Relaxed structures: Zr4RuRh

Films of Zr4RuRh with (110) faces were cut to different thicknesses. Each has the bulk's composition, and bare surfaces. The in-plane lattice was held at the bulk's, and all atoms relaxed.

Zr4RuRh (P4/mmm), relaxed in r2SCAN+rVV10:
{"group": "P4/mmm", "cell": {"a": 3.287, "c": 10.522}, "sites": [["Rh", "1d", 0.5, 0.5, 0.5], ["Ru", "1a", 0, 0, 0], ["Zr", "2g", 0, 0, 0.3455], ["Zr", "2h", 0.5, 0.5, 0.1526]]}

The (110) surface of Zr4RuRh (P4/mmm), 4.6 Å film, relaxed in r2SCAN:
12
Lattice="10.5678 0 0 0 4.6612 0 0 0 15.3135" pbc="T T F"
Zr 3.704 2.331 6.527
Zr 6.863 2.331 6.527
Zr 1.559 0 6.58
Zr 9.009 0 6.58
Rh 5.284 0 6.698
Ru 0 2.331 6.672
Ru 0 0 8.641
Rh 5.284 2.331 8.615
Zr 1.559 2.331 8.734
Zr 9.009 2.331 8.734
Zr 3.704 0 8.787
Zr 6.863 0 8.787

The (110) surface of Zr4RuRh (P4/mmm), 4.6 Å film, relaxed in PBEsol:
12
Lattice="10.3987 0 0 0 4.6263 0 0 0 15.3135" pbc="T T F"
Zr 3.634 2.313 6.51
Zr 6.765 2.313 6.51
Zr 1.552 0 6.586
Zr 8.847 0 6.586
Rh 5.199 0 6.719
Ru 0 2.313 6.68
Ru 0 0 8.633
Rh 5.199 2.313 8.595
Zr 1.552 2.313 8.728
Zr 8.847 2.313 8.728
Zr 3.634 0 8.803
Zr 6.765 0 8.803

The (110) surface of Zr4RuRh (P4/mmm), 4.6 Å film, relaxed in r2SCAN+rVV10:
12
Lattice="10.5225 0 0 0 4.6479 0 0 0 15.3135" pbc="T T F"
Zr 3.687 2.324 6.515
Zr 6.836 2.324 6.515
Zr 1.558 0 6.578
Zr 8.965 0 6.578
Rh 5.261 0 6.706
Ru 0 2.324 6.673
Ru 0 0 8.64
Rh 5.261 2.324 8.608
Zr 1.558 2.324 8.736
Zr 8.965 2.324 8.736
Zr 3.687 0 8.799
Zr 6.836 0 8.799

The (110) surface of Zr4RuRh (P4/mmm), 6.9 Å film, relaxed in r2SCAN:
18
Lattice="10.5678 0 0 0 4.6612 0 0 0 17.627" pbc="T T F"
Zr 1.494 0 6.519
Zr 9.074 0 6.519
Zr 3.759 2.331 6.514
Zr 6.809 2.331 6.514
Rh 5.284 0 6.675
Ru 0 2.331 6.68
Ru 0 0 8.813
Zr 3.601 0 8.813
Zr 6.967 0 8.813
Zr 1.656 2.331 8.813
Rh 5.284 2.331 8.813
Zr 8.912 2.331 8.813
Ru 0 2.331 10.947
Rh 5.284 0 10.952
Zr 1.494 0 11.108
Zr 9.074 0 11.108
Zr 3.759 2.331 11.113
Zr 6.809 2.331 11.113

The (110) surface of Zr4RuRh (P4/mmm), 6.9 Å film, relaxed in PBEsol:
18
Lattice="10.3987 0 0 0 4.6263 0 0 0 17.627" pbc="T T F"
Zr 1.484 0 6.53
Zr 8.914 0 6.53
Zr 3.686 2.313 6.521
Zr 6.713 2.313 6.521
Rh 5.199 0 6.681
Ru 0 2.313 6.694
Ru 0 0 8.813
Zr 3.545 0 8.813
Zr 6.853 0 8.813
Zr 1.639 2.313 8.813
Rh 5.199 2.313 8.813
Zr 8.759 2.313 8.813
Rh 5.199 0 10.946
Ru 0 2.313 10.933
Zr 1.484 0 11.097
Zr 8.914 0 11.097
Zr 3.686 2.313 11.106
Zr 6.713 2.313 11.106

The (110) surface of Zr4RuRh (P4/mmm), 6.9 Å film, relaxed in r2SCAN+rVV10:
18
Lattice="10.5225 0 0 0 4.6479 0 0 0 17.627" pbc="T T F"
Zr 1.492 0 6.518
Zr 9.03 0 6.518
Zr 3.738 2.324 6.509
Zr 6.785 2.324 6.509
Rh 5.261 0 6.679
Ru 0 2.324 6.682
Ru 0 0 8.813
Zr 3.585 0 8.813
Zr 6.937 0 8.813
Zr 1.654 2.324 8.813
Rh 5.261 2.324 8.813
Zr 8.869 2.324 8.813
Rh 5.261 0 10.948
Ru 0 2.324 10.945
Zr 1.492 0 11.109
Zr 9.03 0 11.109
Zr 3.738 2.324 11.118
Zr 6.785 2.324 11.118

The (110) surface of Zr4RuRh (P4/mmm), 9.3 Å film, relaxed in r2SCAN:
24
Lattice="10.5678 0 0 0 4.6612 0 0 0 19.9404" pbc="T T F"
Zr 1.514 0 6.531
Zr 9.054 0 6.531
Zr 3.741 2.331 6.521
Zr 6.827 2.331 6.521
Rh 5.284 0 6.623
Ru 0 2.331 6.668
Rh 5.284 2.331 8.745
Ru 0 0 8.764
Zr 3.636 0 8.787
Zr 6.932 0 8.787
Zr 1.631 2.331 8.791
Zr 8.937 2.331 8.791
Zr 1.631 0 11.15
Zr 8.937 0 11.15
Rh 5.284 0 11.195
Ru 0 2.331 11.177
Zr 3.636 2.331 11.154
Zr 6.932 2.331 11.154
Ru 0 0 13.273
Rh 5.284 2.331 13.318
Zr 3.741 0 13.42
Zr 6.827 0 13.42
Zr 1.514 2.331 13.41
Zr 9.054 2.331 13.41

The (110) surface of Zr4RuRh (P4/mmm), 9.3 Å film, relaxed in PBEsol:
24
Lattice="10.3987 0 0 0 4.6263 0 0 0 19.9404" pbc="T T F"
Zr 3.669 2.313 6.538
Zr 6.73 2.313 6.538
Zr 1.504 0 6.552
Rh 5.199 0 6.637
Zr 8.895 0 6.552
Ru 0 2.313 6.694
Ru 0 0 8.776
Zr 3.575 0 8.795
Zr 6.823 0 8.795
Zr 1.614 2.313 8.802
Rh 5.199 2.313 8.755
Zr 8.785 2.313 8.802
Zr 1.614 0 11.138
Zr 8.785 0 11.138
Zr 3.575 2.313 11.146
Zr 6.823 2.313 11.146
Rh 5.199 0 11.185
Ru 0 2.313 11.165
Ru 0 0 13.246
Rh 5.199 2.313 13.303
Zr 3.669 0 13.402
Zr 6.73 0 13.402
Zr 1.504 2.313 13.388
Zr 8.895 2.313 13.388

The (110) surface of Zr4RuRh (P4/mmm), 9.3 Å film, relaxed in r2SCAN+rVV10:
24
Lattice="10.5225 0 0 0 4.6479 0 0 0 19.9404" pbc="T T F"
Zr 1.512 0 6.531
Zr 9.01 0 6.531
Zr 3.72 2.324 6.52
Zr 6.802 2.324 6.52
Rh 5.261 0 6.633
Ru 0 2.324 6.672
Ru 0 0 8.77
Zr 3.619 0 8.791
Zr 6.904 0 8.791
Zr 1.626 2.324 8.795
Rh 5.261 2.324 8.753
Zr 8.897 2.324 8.795
Zr 1.626 0 11.146
Zr 8.897 0 11.146
Zr 3.619 2.324 11.15
Zr 6.904 2.324 11.15
Rh 5.261 0 11.187
Ru 0 2.324 11.171
Ru 0 0 13.268
Rh 5.261 2.324 13.307
Zr 3.72 0 13.421
Zr 6.802 0 13.421
Zr 1.512 2.324 13.409
Zr 9.01 2.324 13.409
